Relaxed structures from a DFT study of Si on W's site in WS2 (P63/mmc)

They can include metastable forms and reference structures, such as a clean host or a free molecule. Learned potentials proposed many of the starting structures, and made any amorphous part.

A periodic cell (S76SiW37, charge -2), relaxed in r2SCAN+rVV10:
114
Lattice="-11.0967 -8.2372 0 -12.6819 5.4914 0 -6.341 0 -12.4942" pbc="T T T"
S -15.854 -1.809 -10.951
S -11.112 0.905 -10.95
S -15.834 3.654 -10.951
S -23.775 -4.581 -10.931
S -20.615 -4.569 -10.933
S -14.259 -4.571 -10.934
S -25.345 -1.842 -10.95
S -22.186 -1.827 -10.935
S -19.021 -1.807 -10.95
S -12.689 -1.829 -10.931
S -9.532 -1.84 -10.949
S -23.78 0.909 -10.935
S -20.614 0.921 -10.935
S -17.433 0.922 -10.931
S -14.267 0.916 -10.94
S -19.023 3.653 -10.933
S -15.888 -7.3 -10.847
S -17.437 -4.615 -10.849
S -7.89 0.936 -10.845
Si -17.439 -6.401 -9.372
W -14.199 -6.394 -9.375
W -25.362 -3.664 -9.375
W -22.191 -3.659 -9.375
W -12.682 -3.664 -9.375
W -19.065 -3.607 -9.375
W -15.809 -3.607 -9.375
W -7.951 -0.979 -9.374
W -23.774 -0.928 -9.375
W -20.599 -0.904 -9.375
W -17.437 -0.909 -9.375
W -14.28 -0.905 -9.375
W -11.101 -0.916 -9.375
W -22.207 1.833 -9.375
W -19.026 1.832 -9.375
W -15.837 1.839 -9.375
W -12.684 1.815 -9.375
W -9.579 1.845 -9.374
W -17.414 4.515 -9.375
S -15.888 -7.3 -7.902
S -17.437 -4.616 -7.902
S -7.892 0.936 -7.902
S -20.615 -4.569 -7.816
S -14.26 -4.572 -7.817
S -11.098 -4.583 -7.815
S -25.345 -1.842 -7.801
S -22.186 -1.827 -7.815
S -19.021 -1.807 -7.8
S -15.854 -1.81 -7.799
S -12.689 -1.829 -7.819
S -9.532 -1.841 -7.8
S -20.614 0.921 -7.815
S -17.433 0.922 -7.818
S -14.267 0.916 -7.81
S -11.113 0.905 -7.8
S -19.023 3.653 -7.817
S -15.834 3.654 -7.799
S -12.679 3.656 -7.819
S -17.436 -6.406 -4.689
S -14.267 -6.406 -4.688
S -11.096 -6.406 -4.686
S -22.194 -3.66 -4.686
S -19.022 -3.661 -4.689
S -15.852 -3.662 -4.689
S -12.681 -3.661 -4.686
S -9.511 -3.662 -4.685
S -20.609 -0.914 -4.686
S -17.438 -0.915 -4.687
S -14.266 -0.915 -4.686
S -11.096 -0.916 -4.687
S -7.926 -0.914 -4.689
S -4.754 -0.913 -4.689
S -19.023 1.83 -4.687
S -15.852 1.831 -4.686
S -12.681 1.832 -4.686
S -9.51 1.831 -4.69
S -14.266 4.577 -4.686
W -12.681 -7.321 -3.125
W -20.607 -4.575 -3.126
W -17.437 -4.576 -3.127
W -14.266 -4.576 -3.125
W -11.096 -4.576 -3.124
W -7.926 -4.576 -3.123
W -22.193 -1.829 -3.124
W -19.023 -1.83 -3.125
W -15.852 -1.831 -3.127
W -12.681 -1.83 -3.124
W -9.51 -1.83 -3.125
W -6.34 -1.829 -3.127
W -17.437 0.916 -3.125
W -14.266 0.916 -3.125
W -11.095 0.916 -3.126
W -7.925 0.916 -3.127
W -4.755 0.916 -3.125
W -15.852 3.663 -3.125
W -12.681 3.662 -3.123
S -14.266 -6.406 -1.562
S -11.097 -6.406 -1.562
S -22.192 -3.659 -1.561
S -19.022 -3.661 -1.564
S -15.852 -3.661 -1.564
S -12.681 -3.662 -1.561
S -9.512 -3.661 -1.561
S -6.34 -3.659 -1.563
S -20.609 -0.916 -1.561
S -17.437 -0.915 -1.564
S -14.267 -0.915 -1.564
S -11.095 -0.914 -1.564
S -7.925 -0.914 -1.565
S -4.755 -0.914 -1.564
S -15.852 1.831 -1.564
S -12.681 1.83 -1.563
S -9.51 1.831 -1.565
S -6.34 1.832 -1.564
S -14.267 4.579 -1.561

A periodic cell (S76SiW37, charge -1, atomic moments summing to 0.8 μB), relaxed in r2SCAN+rVV10:
114
Lattice="-11.0967 -8.2372 0 -12.6819 5.4914 0 -6.341 0 -12.4942" pbc="T T T"
S -11.124 0.906 -10.952
S -15.901 -7.291 -10.851
S -23.778 -4.571 -10.93
S -20.603 -4.574 -10.923
S -17.438 -4.595 -10.852
S -14.26 -4.565 -10.936
S -25.353 -1.834 -10.945
S -22.192 -1.825 -10.935
S -19.023 -1.791 -10.95
S -15.854 -1.802 -10.95
S -12.692 -1.824 -10.93
S -9.537 -1.837 -10.949
S -23.783 0.914 -10.935
S -20.618 0.925 -10.932
S -17.436 0.929 -10.93
S -14.271 0.925 -10.937
S -7.906 0.931 -10.851
S -19.028 3.657 -10.934
S -15.842 3.662 -10.949
Si -17.421 -6.387 -9.371
W -14.21 -6.383 -9.373
W -25.368 -3.657 -9.373
W -22.189 -3.655 -9.373
W -12.685 -3.66 -9.373
W -19.05 -3.578 -9.373
W -15.804 -3.601 -9.373
W -7.954 -0.98 -9.373
W -23.778 -0.92 -9.373
W -20.608 -0.902 -9.373
W -17.437 -0.903 -9.373
W -14.282 -0.898 -9.373
W -11.105 -0.911 -9.373
W -22.211 1.839 -9.373
W -19.028 1.84 -9.373
W -15.842 1.847 -9.373
W -12.688 1.828 -9.373
W -9.591 1.821 -9.373
W -17.424 4.521 -9.373
S -15.901 -7.291 -7.895
S -17.438 -4.595 -7.893
S -7.906 0.931 -7.894
S -20.603 -4.574 -7.823
S -14.26 -4.566 -7.811
S -11.101 -4.578 -7.812
S -25.353 -1.834 -7.802
S -22.192 -1.824 -7.812
S -19.023 -1.791 -7.796
S -15.854 -1.803 -7.796
S -12.692 -1.825 -7.817
S -9.536 -1.837 -7.797
S -20.618 0.925 -7.815
S -17.436 0.929 -7.816
S -14.271 0.925 -7.809
S -11.124 0.906 -7.794
S -19.027 3.657 -7.812
S -15.842 3.663 -7.797
S -12.681 3.666 -7.816
S -17.437 -6.406 -4.687
S -14.267 -6.406 -4.688
S -11.096 -6.406 -4.687
S -22.193 -3.66 -4.686
S -19.021 -3.661 -4.688
S -15.852 -3.662 -4.688
S -12.681 -3.661 -4.686
S -9.51 -3.661 -4.686
S -20.608 -0.915 -4.686
S -17.437 -0.915 -4.686
S -14.266 -0.915 -4.686
S -11.096 -0.915 -4.686
S -7.926 -0.914 -4.689
S -4.755 -0.913 -4.688
S -19.023 1.831 -4.686
S -15.852 1.832 -4.686
S -12.681 1.832 -4.686
S -9.51 1.831 -4.689
S -14.266 4.577 -4.686
W -12.682 -7.321 -3.125
W -20.607 -4.575 -3.126
W -17.437 -4.576 -3.125
W -14.266 -4.576 -3.125
W -11.096 -4.576 -3.124
W -7.926 -4.576 -3.124
W -22.193 -1.83 -3.125
W -19.023 -1.83 -3.125
W -15.852 -1.831 -3.126
W -12.681 -1.831 -3.124
W -9.51 -1.83 -3.125
W -6.34 -1.829 -3.127
W -17.437 0.916 -3.125
W -14.266 0.916 -3.125
W -11.095 0.916 -3.126
W -7.925 0.916 -3.126
W -4.755 0.916 -3.125
W -15.852 3.662 -3.125
W -12.681 3.662 -3.124
S -14.266 -6.407 -1.562
S -11.097 -6.406 -1.563
S -22.192 -3.659 -1.562
S -19.023 -3.661 -1.564
S -15.851 -3.661 -1.564
S -12.68 -3.661 -1.562
S -9.512 -3.661 -1.562
S -6.34 -3.66 -1.564
S -20.609 -0.916 -1.562
S -17.437 -0.915 -1.564
S -14.267 -0.915 -1.564
S -11.095 -0.915 -1.564
S -7.925 -0.914 -1.565
S -4.755 -0.914 -1.564
S -15.852 1.831 -1.564
S -12.681 1.831 -1.563
S -9.511 1.831 -1.564
S -6.34 1.831 -1.564
S -14.267 4.579 -1.562

A periodic cell (S76SiW37, atomic moments summing to 1.7 μB), relaxed in r2SCAN+rVV10:
114
Lattice="-11.0967 -8.2372 0 -12.6819 5.4914 0 -6.341 0 -12.4942" pbc="T T T"
S -20.669 -4.561 -10.981
S -17.443 -4.493 -11.032
S -19.05 -1.809 -10.955
S -15.856 -1.796 -10.957
S -8.015 0.847 -11.033
S -11.14 0.898 -10.953
S -23.808 -4.587 -10.913
S -14.275 -4.641 -10.872
S -25.4 -1.858 -10.878
S -12.701 -1.856 -10.924
S -9.561 -1.878 -10.947
S -22.213 -1.829 -10.921
S -23.799 0.891 -10.91
S -20.617 0.911 -10.919
S -17.452 0.918 -10.913
S -14.277 0.912 -10.919
S -18.99 3.667 -10.871
S -15.868 3.672 -10.878
S -16.021 -7.247 -10.612
Si -17.861 -6.182 -9.67
W -22.208 -3.669 -9.373
W -19.084 -3.651 -9.425
W -15.838 -3.6 -9.398
W -7.985 -0.987 -9.396
W -20.615 -0.921 -9.367
W -17.45 -0.928 -9.376
W -14.28 -0.925 -9.367
W -11.112 -0.925 -9.374
W -22.212 1.812 -9.357
W -12.686 1.809 -9.362
W -9.563 1.849 -9.425
W -25.362 -3.686 -9.318
W -12.694 -3.678 -9.346
W -23.785 -0.931 -9.343
W -19.036 1.819 -9.344
W -15.856 1.81 -9.344
W -14.217 -6.457 -9.234
W -17.388 4.525 -9.232
S -17.406 -4.711 -7.994
S -7.8 0.929 -7.995
S -20.613 -4.591 -7.831
S -14.294 -4.563 -7.779
S -11.105 -4.589 -7.786
S -19.028 -1.868 -7.819
S -22.188 -1.847 -7.799
S -15.872 -1.828 -7.803
S -12.692 -1.833 -7.802
S -9.539 -1.844 -7.802
S -20.625 0.897 -7.792
S -17.45 0.888 -7.796
S -14.264 0.889 -7.796
S -11.078 0.91 -7.815
S -19.065 3.646 -7.776
S -12.662 3.631 -7.79
S -25.293 -1.87 -7.732
S -15.802 3.583 -7.731
S -15.701 -7.429 -7.634
S -17.436 -6.406 -4.681
S -14.263 -6.406 -4.68
S -11.095 -6.404 -4.679
S -22.192 -3.659 -4.68
S -19.02 -3.661 -4.683
S -15.854 -3.66 -4.684
S -12.68 -3.659 -4.682
S -9.508 -3.659 -4.68
S -20.606 -0.914 -4.681
S -17.438 -0.913 -4.681
S -14.266 -0.913 -4.681
S -11.094 -0.912 -4.682
S -7.923 -0.911 -4.68
S -4.754 -0.918 -4.677
S -19.02 1.832 -4.677
S -15.851 1.83 -4.676
S -12.68 1.833 -4.679
S -9.506 1.832 -4.682
S -14.266 4.577 -4.676
W -12.68 -7.319 -3.117
W -20.606 -4.574 -3.12
W -17.437 -4.576 -3.12
W -14.267 -4.573 -3.123
W -11.095 -4.573 -3.119
W -7.924 -4.576 -3.119
W -22.191 -1.828 -3.12
W -19.022 -1.83 -3.12
W -15.852 -1.829 -3.121
W -12.681 -1.828 -3.122
W -9.509 -1.827 -3.12
W -6.339 -1.829 -3.117
W -17.436 0.915 -3.116
W -14.265 0.917 -3.118
W -11.094 0.918 -3.12
W -7.923 0.918 -3.118
W -4.753 0.916 -3.121
W -15.851 3.661 -3.116
W -12.678 3.663 -3.118
S -14.267 -6.402 -1.561
S -11.093 -6.405 -1.559
S -22.19 -3.656 -1.556
S -19.021 -3.66 -1.559
S -15.852 -3.659 -1.561
S -12.683 -3.657 -1.563
S -9.508 -3.658 -1.56
S -6.34 -3.661 -1.556
S -20.608 -0.916 -1.557
S -17.437 -0.916 -1.558
S -14.266 -0.915 -1.56
S -11.095 -0.913 -1.56
S -7.925 -0.913 -1.558
S -4.754 -0.913 -1.557
S -15.85 1.83 -1.556
S -12.679 1.833 -1.557
S -9.509 1.834 -1.558
S -6.338 1.833 -1.559
S -14.264 4.576 -1.557

A periodic cell (S76SiW37, charge -1, atomic moments summing to 0.8 μB), relaxed in r2SCAN+rVV10:
114
Lattice="-11.0967 -8.2372 0 -12.6819 5.4914 0 -6.341 0 -12.4942" pbc="T T T"
S -15.855 -7.3 -11.014
S -14.29 -4.493 -10.977
S -17.5 -4.416 -11.014
S -25.39 -1.777 -10.963
S -19.097 -1.718 -10.953
S -15.896 -1.726 -10.964
S -15.887 3.699 -10.956
S -20.669 -4.562 -10.878
S -23.822 -4.522 -10.917
S -22.241 -1.778 -10.92
S -12.727 -1.752 -10.923
S -9.565 -1.746 -10.881
S -23.827 0.981 -10.931
S -20.678 0.988 -10.913
S -17.499 0.997 -10.926
S -14.312 0.983 -10.928
S -11.125 0.971 -10.878
S -19.128 3.722 -10.902
S -18.919 -7.176 -10.617
Si -17.116 -6.11 -9.63
W -14.279 -6.325 -9.424
W -25.423 -3.597 -9.379
W -15.864 -3.553 -9.424
W -12.74 -3.598 -9.38
W -19.119 -3.523 -9.394
W -23.841 -0.862 -9.374
W -20.666 -0.844 -9.361
W -17.491 -0.847 -9.382
W -14.333 -0.846 -9.371
W -19.087 1.897 -9.354
W -15.899 1.899 -9.372
W -17.485 4.566 -9.4
W -22.248 -3.604 -9.348
W -11.171 -0.862 -9.326
W -8.004 -0.9 -9.258
W -22.268 1.889 -9.349
W -12.748 1.887 -9.35
W -9.613 1.864 -9.237
S -16.045 -7.224 -7.997
S -17.52 -4.607 -7.988
S -20.651 -4.484 -7.777
S -14.333 -4.519 -7.838
S -11.174 -4.53 -7.808
S -25.44 -1.765 -7.822
S -22.259 -1.761 -7.801
S -15.916 -1.775 -7.819
S -12.77 -1.785 -7.797
S -6.366 -1.786 -7.779
S -19.068 -1.746 -7.802
S -20.672 0.975 -7.793
S -17.486 0.972 -7.812
S -14.339 0.975 -7.799
S -15.905 3.729 -7.808
S -12.753 3.731 -7.801
S -9.616 -1.816 -7.746
S -8.116 0.901 -7.662
S -11.23 0.955 -7.741
S -17.434 -6.411 -4.685
S -14.268 -6.41 -4.686
S -11.093 -6.408 -4.687
S -22.191 -3.664 -4.685
S -19.017 -3.666 -4.689
S -15.852 -3.666 -4.689
S -12.679 -3.662 -4.687
S -9.508 -3.662 -4.687
S -20.604 -0.918 -4.688
S -17.434 -0.917 -4.688
S -14.264 -0.915 -4.686
S -11.093 -0.914 -4.685
S -7.922 -0.917 -4.686
S -4.752 -0.914 -4.684
S -19.018 1.831 -4.687
S -15.848 1.832 -4.685
S -12.68 1.832 -4.682
S -9.511 1.83 -4.685
S -14.264 4.574 -4.685
W -12.678 -7.322 -3.127
W -20.604 -4.577 -3.125
W -17.433 -4.579 -3.125
W -14.264 -4.579 -3.128
W -11.093 -4.577 -3.127
W -7.921 -4.577 -3.129
W -22.189 -1.831 -3.127
W -19.018 -1.832 -3.128
W -15.849 -1.833 -3.128
W -12.678 -1.831 -3.126
W -9.506 -1.831 -3.127
W -6.336 -1.831 -3.125
W -17.432 0.915 -3.127
W -14.264 0.915 -3.124
W -11.094 0.916 -3.123
W -7.923 0.914 -3.126
W -4.752 0.915 -3.122
W -15.848 3.662 -3.123
W -12.68 3.662 -3.122
S -14.26 -6.409 -1.563
S -11.093 -6.408 -1.567
S -22.19 -3.661 -1.564
S -19.018 -3.662 -1.566
S -15.847 -3.664 -1.567
S -12.68 -3.663 -1.568
S -9.506 -3.663 -1.568
S -6.336 -3.663 -1.567
S -20.602 -0.916 -1.569
S -17.433 -0.917 -1.568
S -14.265 -0.918 -1.567
S -11.093 -0.917 -1.566
S -7.922 -0.917 -1.565
S -4.752 -0.917 -1.563
S -15.849 1.829 -1.564
S -12.68 1.83 -1.562
S -9.508 1.829 -1.564
S -6.338 1.828 -1.563
S -14.264 4.579 -1.561

A periodic cell (S76SiW37, charge -1, atomic moments summing to 0.8 μB), relaxed in r2SCAN+rVV10:
114
Lattice="-11.0967 -8.2372 0 -12.6819 5.4914 0 -6.341 0 -12.4942" pbc="T T T"
S -15.728 -7.384 -11.086
S -23.763 -4.573 -10.95
S -14.27 -4.524 -10.963
S -25.312 -1.829 -10.997
S -15.803 3.621 -10.999
S -19.063 3.679 -10.964
S -20.613 -4.562 -10.912
S -22.186 -1.82 -10.941
S -19.024 -1.837 -10.928
S -15.871 -1.814 -10.935
S -12.697 -1.804 -10.933
S -9.549 -1.818 -10.941
S -23.783 0.928 -10.949
S -20.621 0.925 -10.946
S -17.448 0.918 -10.942
S -14.271 0.921 -10.945
S -11.096 0.933 -10.93
S -17.403 -4.701 -10.753
S -7.853 0.95 -10.765
W -14.224 -6.379 -9.481
W -17.392 4.577 -9.511
W -25.361 -3.652 -9.418
W -22.206 -3.643 -9.369
W -12.687 -3.648 -9.388
W -7.992 -0.964 -9.351
W -23.78 -0.91 -9.394
W -20.612 -0.896 -9.375
W -17.45 -0.904 -9.368
W -14.29 -0.891 -9.373
W -11.117 -0.896 -9.365
W -22.209 1.841 -9.383
W -15.855 1.842 -9.393
W -12.694 1.84 -9.378
W -19.032 1.853 -9.396
W -19.073 -3.621 -9.326
W -15.802 -3.604 -9.346
W -9.58 1.867 -9.325
Si -17.848 -6.178 -9.119
S -16.018 -7.196 -8.133
S -25.394 -1.821 -7.861
S -18.989 3.707 -7.874
S -15.872 3.709 -7.865
S -14.249 -4.599 -7.84
S -11.108 -4.575 -7.829
S -20.655 -4.536 -7.772
S -22.208 -1.805 -7.817
S -19.044 -1.787 -7.79
S -15.857 -1.786 -7.79
S -12.705 -1.821 -7.818
S -9.562 -1.849 -7.793
S -20.612 0.94 -7.823
S -17.45 0.945 -7.829
S -14.282 0.942 -7.818
S -11.149 0.927 -7.786
S -12.708 3.682 -7.826
S -17.438 -4.49 -7.736
S -8.021 0.878 -7.732
S -17.435 -6.408 -4.687
S -14.268 -6.408 -4.689
S -11.095 -6.408 -4.689
S -22.193 -3.66 -4.687
S -19.023 -3.661 -4.687
S -15.849 -3.663 -4.687
S -12.682 -3.663 -4.687
S -9.511 -3.662 -4.688
S -20.607 -0.916 -4.688
S -17.435 -0.916 -4.689
S -14.264 -0.916 -4.687
S -11.096 -0.917 -4.687
S -7.925 -0.917 -4.688
S -4.754 -0.911 -4.69
S -19.021 1.832 -4.69
S -15.85 1.832 -4.69
S -12.681 1.831 -4.687
S -9.512 1.831 -4.686
S -14.266 4.576 -4.689
W -12.68 -7.322 -3.129
W -20.608 -4.576 -3.126
W -17.436 -4.576 -3.127
W -14.265 -4.578 -3.125
W -11.096 -4.579 -3.128
W -7.924 -4.576 -3.128
W -22.192 -1.831 -3.125
W -19.021 -1.829 -3.128
W -15.85 -1.831 -3.128
W -12.68 -1.833 -3.125
W -9.511 -1.832 -3.126
W -6.338 -1.83 -3.128
W -17.435 0.916 -3.13
W -14.265 0.915 -3.127
W -11.096 0.915 -3.126
W -7.925 0.915 -3.128
W -4.754 0.916 -3.124
W -15.851 3.663 -3.128
W -12.681 3.662 -3.126
S -14.262 -6.408 -1.562
S -11.095 -6.408 -1.565
S -22.192 -3.661 -1.563
S -19.022 -3.66 -1.566
S -15.851 -3.661 -1.565
S -12.678 -3.664 -1.563
S -9.511 -3.664 -1.565
S -6.338 -3.661 -1.568
S -20.605 -0.914 -1.566
S -17.435 -0.914 -1.568
S -14.266 -0.916 -1.566
S -11.095 -0.916 -1.565
S -7.925 -0.916 -1.567
S -4.754 -0.916 -1.565
S -15.851 1.831 -1.567
S -12.681 1.831 -1.565
S -9.51 1.829 -1.567
S -6.341 1.831 -1.565
S -14.267 4.579 -1.565

A periodic cell (S36SiW17, charge +1, atomic moments summing to 0.9 μB), relaxed in r2SCAN+rVV10:
54
Lattice="9.5115 0 0 4.7557 8.2372 0 0 0 12.4942" pbc="T T T"
S 4.727 0.898 1.524
S 7.936 6.417 1.483
S 11.056 6.402 1.521
S 1.54 0.896 1.615
S 7.931 0.922 1.632
S 9.466 3.642 1.618
S 3.149 3.655 1.55
S 6.336 3.654 1.553
S 4.741 6.419 1.554
W 3.204 1.829 3.111
W 6.24 1.826 3.109
Si 9.533 1.849 3.118
W 4.736 4.574 3.108
W 11.105 4.619 3.105
W 7.859 4.67 3.111
W 6.391 7.223 3.103
W 12.614 7.245 3.11
W 9.475 7.309 3.108
S 1.538 0.893 4.6
S 7.925 0.918 4.595
S 9.467 3.643 4.602
S 4.724 0.899 4.694
S 3.147 3.659 4.665
S 6.334 3.657 4.666
S 4.742 6.42 4.66
S 7.934 6.418 4.732
S 11.055 6.403 4.695
S 3.167 1.825 7.799
S 6.337 1.824 7.798
S 9.508 1.825 7.799
S 4.751 4.57 7.8
S 7.924 4.57 7.8
S 11.093 4.57 7.797
S 6.337 7.317 7.801
S 9.509 7.32 7.802
S 12.679 7.317 7.798
W 1.586 0.915 9.357
W 4.756 0.917 9.358
W 7.929 0.916 9.357
W 3.171 3.66 9.357
W 6.343 3.659 9.356
W 9.513 3.66 9.356
W 4.756 6.407 9.357
W 7.929 6.407 9.357
W 11.1 6.404 9.356
S 3.165 1.826 10.916
S 6.338 1.825 10.915
S 9.508 1.825 10.915
S 4.751 4.57 10.913
S 7.923 4.57 10.912
S 11.092 4.571 10.915
S 6.337 7.319 10.914
S 9.511 7.316 10.911
S 12.677 7.318 10.915

A periodic cell (S36SiW17), relaxed in r2SCAN+rVV10:
54
Lattice="9.5115 0 0 4.7557 8.2372 0 0 0 12.4942" pbc="T T T"
S 7.812 0.836 1.47
S 6.274 3.689 1.539
S 9.509 3.745 1.49
S 11.041 6.415 1.486
S 4.694 0.903 1.581
S 3.151 3.615 1.617
S 7.895 6.439 1.59
S 4.795 6.458 1.637
S 1.444 0.971 1.868
Si 9.107 2.016 2.837
W 6.276 1.852 3.09
W 4.721 4.588 3.148
W 7.872 4.559 3.088
W 11.115 4.664 3.108
W 12.584 7.211 3.1
W 9.522 7.3 3.146
W 3.213 1.813 3.236
W 6.417 7.267 3.28
S 8.023 0.906 4.508
S 9.564 3.505 4.505
S 4.826 0.89 4.73
S 3.139 3.673 4.716
S 6.331 3.657 4.681
S 8.014 6.291 4.736
S 4.726 6.419 4.719
S 1.733 0.784 4.848
S 11.072 6.404 4.753
S 3.166 1.834 7.813
S 6.339 1.833 7.815
S 9.506 1.832 7.816
S 4.752 4.58 7.815
S 7.923 4.575 7.818
S 11.089 4.577 7.816
S 6.337 7.322 7.814
S 9.507 7.326 7.817
S 12.676 7.327 7.816
W 1.588 0.922 9.37
W 4.756 0.925 9.373
W 7.928 0.924 9.377
W 3.171 3.667 9.373
W 6.341 3.668 9.374
W 9.512 3.666 9.377
W 4.757 6.415 9.373
W 7.927 6.414 9.373
W 11.098 6.415 9.374
S 3.164 1.831 10.932
S 6.334 1.833 10.932
S 9.51 1.83 10.933
S 4.749 4.579 10.931
S 7.92 4.578 10.932
S 11.093 4.578 10.931
S 6.337 7.327 10.931
S 9.506 7.326 10.93
S 12.678 7.323 10.931

A periodic cell (S36SiW17, charge +1, net moment 1 μB), relaxed in HSE06:
54
Lattice="9.5115 0 0 4.7557 8.2372 0 0 0 12.4942" pbc="T T T"
S 1.746 0.801 1.394
S 4.848 0.919 1.517
S 3.143 3.693 1.533
S 8.016 6.3 1.517
S 4.721 6.442 1.535
S 11.081 6.42 1.54
S 6.334 3.671 1.569
S 8.051 0.944 1.763
S 9.558 3.491 1.765
W 6.435 7.298 2.947
W 3.213 1.818 2.994
W 4.727 4.602 3.092
W 11.107 4.654 3.14
W 9.51 7.328 3.094
W 12.598 7.272 3.147
W 6.285 1.883 3.161
W 7.857 4.57 3.162
Si 9.11 2.048 3.455
S 1.434 1 4.368
S 3.154 3.636 4.611
S 4.791 6.476 4.587
S 7.884 6.471 4.641
S 4.686 0.929 4.654
S 6.265 3.716 4.705
S 11.043 6.435 4.713
S 7.816 0.873 4.784
S 9.494 3.77 4.772
S 3.174 1.827 7.829
S 6.342 1.831 7.829
S 9.518 1.826 7.827
S 4.756 4.577 7.829
S 7.927 4.576 7.829
S 11.104 4.574 7.827
S 6.345 7.321 7.829
S 9.514 7.322 7.829
S 12.687 7.318 7.829
W 1.595 0.918 9.377
W 4.764 0.919 9.377
W 7.936 0.92 9.372
W 3.179 3.664 9.376
W 6.35 3.665 9.375
W 9.52 3.663 9.37
W 4.764 6.412 9.377
W 7.935 6.41 9.376
W 11.106 6.41 9.374
S 3.173 1.828 10.922
S 6.348 1.83 10.92
S 9.514 1.83 10.92
S 4.759 4.576 10.921
S 7.932 4.572 10.918
S 11.097 4.575 10.919
S 6.346 7.321 10.921
S 9.517 7.319 10.92
S 12.682 7.324 10.92

A periodic cell (S36SiW17, net moment 2 μB), relaxed in HSE06:
54
Lattice="9.5115 0 0 4.7557 8.2372 0 0 0 12.4942" pbc="T T T"
S 7.844 0.865 1.477
S 6.273 3.681 1.548
S 9.489 3.749 1.484
S 11.055 6.418 1.54
S 4.692 0.904 1.591
S 3.14 3.602 1.641
S 4.787 6.41 1.636
S 7.883 6.449 1.602
S 1.415 0.985 1.88
Si 9.11 2.049 2.827
W 6.29 1.85 3.09
W 4.725 4.555 3.15
W 7.862 4.566 3.088
W 11.092 4.633 3.109
W 9.507 7.308 3.148
W 12.629 7.256 3.097
W 3.209 1.773 3.256
W 6.387 7.272 3.257
S 8.078 0.932 4.487
S 9.539 3.511 4.502
S 4.85 0.887 4.731
S 6.335 3.647 4.674
S 3.131 3.664 4.707
S 7.985 6.31 4.717
S 4.719 6.39 4.702
S 11.089 6.407 4.696
S 1.737 0.798 4.844
S 3.169 1.833 7.826
S 6.34 1.832 7.828
S 9.507 1.834 7.827
S 4.751 4.579 7.827
S 7.925 4.576 7.828
S 11.09 4.578 7.827
S 6.338 7.322 7.827
S 9.508 7.325 7.828
S 12.678 7.328 7.827
W 1.587 0.922 9.371
W 4.757 0.923 9.375
W 7.929 0.924 9.377
W 3.171 3.667 9.374
W 6.342 3.668 9.374
W 9.513 3.667 9.377
W 4.757 6.414 9.374
W 7.927 6.414 9.374
W 11.098 6.414 9.374
S 3.164 1.831 10.923
S 6.336 1.835 10.922
S 9.511 1.831 10.923
S 4.75 4.579 10.921
S 7.92 4.58 10.921
S 11.095 4.579 10.921
S 6.337 7.327 10.922
S 9.507 7.325 10.921
S 12.679 7.323 10.921

A periodic cell (S36SiW17, charge -1, net moment 1 μB), relaxed in HSE06:
54
Lattice="9.5115 0 0 4.7557 8.2372 0 0 0 12.4942" pbc="T T T"
S 4.752 0.911 1.543
S 7.958 6.417 1.539
S 11.081 6.407 1.543
S 1.552 0.922 1.647
S 3.177 3.671 1.569
S 6.344 3.673 1.573
S 4.766 6.421 1.583
S 7.954 0.932 1.653
S 9.499 3.62 1.65
W 3.222 1.848 3.118
W 6.269 1.841 3.119
Si 9.536 1.85 3.122
W 4.756 4.58 3.118
W 7.891 4.632 3.119
W 11.132 4.612 3.119
W 6.401 7.266 3.118
W 9.51 7.322 3.119
W 12.633 7.26 3.118
S 1.554 0.921 4.59
S 7.954 0.931 4.585
S 9.5 3.62 4.589
S 4.752 0.91 4.694
S 3.178 3.67 4.668
S 6.344 3.673 4.664
S 4.766 6.421 4.653
S 7.957 6.417 4.698
S 11.082 6.407 4.694
S 3.169 1.83 7.819
S 6.342 1.83 7.819
S 9.511 1.831 7.819
S 4.755 4.576 7.82
S 7.927 4.575 7.82
S 11.095 4.575 7.819
S 6.34 7.323 7.82
S 9.512 7.323 7.822
S 12.682 7.323 7.819
W 1.588 0.92 9.368
W 4.76 0.921 9.369
W 7.931 0.92 9.368
W 3.173 3.664 9.369
W 6.345 3.664 9.369
W 9.515 3.664 9.369
W 4.76 6.411 9.368
W 7.93 6.41 9.368
W 11.102 6.41 9.368
S 3.168 1.83 10.918
S 6.342 1.83 10.918
S 9.511 1.83 10.918
S 4.755 4.576 10.917
S 7.926 4.575 10.917
S 11.096 4.575 10.918
S 6.34 7.323 10.918
S 9.512 7.322 10.915
S 12.682 7.323 10.918

A periodic cell (S36SiW17, charge -2), relaxed in HSE06:
54
Lattice="9.5115 0 0 4.7557 8.2372 0 0 0 12.4942" pbc="T T T"
S 4.765 0.91 1.53
S 11.093 6.423 1.537
S 3.165 3.662 1.575
S 6.339 3.676 1.573
S 4.765 6.396 1.573
S 7.944 6.42 1.563
S 1.541 0.936 1.652
S 7.974 0.943 1.655
S 9.508 3.619 1.65
W 3.23 1.824 3.116
W 6.275 1.841 3.117
Si 9.515 1.841 3.119
W 4.748 4.571 3.116
W 7.899 4.613 3.116
W 11.117 4.629 3.116
W 6.356 7.278 3.116
W 9.52 7.331 3.116
W 12.661 7.261 3.117
S 1.543 0.934 4.581
S 7.973 0.941 4.581
S 9.508 3.616 4.582
S 4.764 0.91 4.702
S 3.165 3.662 4.658
S 6.339 3.677 4.66
S 4.765 6.396 4.661
S 7.943 6.42 4.67
S 11.094 6.422 4.696
S 3.169 1.83 7.82
S 6.343 1.83 7.82
S 9.511 1.831 7.819
S 4.755 4.576 7.821
S 7.927 4.575 7.82
S 11.095 4.575 7.82
S 6.34 7.322 7.82
S 9.512 7.323 7.822
S 12.683 7.324 7.819
W 1.589 0.919 9.37
W 4.76 0.92 9.371
W 7.932 0.92 9.371
W 3.173 3.664 9.371
W 6.346 3.664 9.371
W 9.515 3.664 9.371
W 4.76 6.411 9.371
W 7.93 6.411 9.371
W 11.102 6.411 9.371
S 3.169 1.829 10.922
S 6.343 1.83 10.922
S 9.512 1.83 10.922
S 4.755 4.576 10.921
S 7.926 4.575 10.921
S 11.096 4.575 10.921
S 6.34 7.324 10.921
S 9.513 7.322 10.92
S 12.683 7.324 10.922
